Relaxed structures: Al2Ga4P3As3

In Al2Ga4P3As3, one P atom in 9 (next to 1 Al and 3 Ga) was replaced by C or Si. All runs used one cell of 36 atoms, in which the atoms and the lattice relaxed.

C substituting for P (next to 1 Al and 3 Ga) in Al2Ga4P3As3 (Cm), 1 in 9, relaxed in PBE:
36
Lattice="5.8697 -3.3896 6.511 5.8692 3.3899 -6.5103 0.0006 6.7746 6.5081" pbc="T T T"
P 3.895 2.308 -4.067
P 7.825 2.265 -4.073
P 5.821 5.633 -4.066
As 1.952 1.133 -0.853
As 3.89 4.535 -0.905
As 5.918 1.152 -0.783
As 9.738 1.16 -0.783
As 7.824 4.459 -0.799
As 5.867 7.896 -0.843
Ga 3.912 2.278 0.064
Al 5.856 5.63 0.068
Ga 7.826 2.259 0.401
P 5.884 -1.081 2.443
P 3.961 2.243 2.445
C 7.826 2.282 2.437
P 5.91 5.608 2.444
P 9.742 5.607 2.445
P 1.957 5.648 2.454
Ga 6.14 1.292 3.087
Ga 9.508 1.286 3.087
Al 7.827 4.208 3.078
Al 1.956 1.129 3.223
Ga 3.924 4.508 3.186
Ga 5.874 7.911 3.231
As 5.897 1.137 5.606
As 7.823 4.484 5.589
As 3.922 4.516 5.668
Al 5.873 -1.112 6.58
Ga 3.929 2.244 6.573
Ga 7.827 2.257 6.603
Ga 1.957 5.645 6.575
Al 5.895 5.632 6.577
Ga 9.763 5.633 6.571
Ga 5.858 1.122 9.697
Ga 3.906 4.517 9.742
Al 7.825 4.53 9.69

Si substituting for P (next to 1 Al and 3 Ga) in Al2Ga4P3As3 (Cm), 1 in 9, relaxed in PBE:
36
Lattice="5.9522 -3.4323 6.5649 5.9496 3.4297 -6.564 -0.001 6.8558 6.5612" pbc="T T T"
P 3.974 2.287 -4.101
P 7.934 2.283 -4.111
P 5.959 5.701 -4.105
As 1.98 1.148 -0.851
As 5.956 1.141 -0.862
As 9.917 1.149 -0.862
As 7.929 4.567 -0.876
As 3.988 4.563 -0.826
As 5.945 7.991 -0.838
Ga 3.975 2.275 0.069
Ga 7.935 2.282 0.082
Al 5.964 5.7 0.069
P 5.943 -1.144 2.462
P 3.957 2.271 2.462
Si 7.935 2.289 2.466
P 1.982 5.716 2.455
P 5.95 5.72 2.457
P 9.915 5.717 2.459
Al 1.983 1.147 3.209
Ga 9.905 1.149 3.236
Ga 5.96 1.155 3.236
Ga 3.965 4.563 3.224
Al 7.932 4.604 3.249
Ga 5.937 8 3.216
As 5.933 1.124 5.738
As 3.975 4.568 5.727
As 7.931 4.587 5.738
Al 5.948 -1.158 6.637
Ga 3.956 2.27 6.629
Ga 7.935 2.272 6.615
Ga 1.983 5.71 6.614
Al 5.952 5.72 6.637
Ga 9.92 5.721 6.633
Ga 5.95 1.134 9.788
Ga 3.976 4.565 9.78
Al 7.933 4.575 9.777
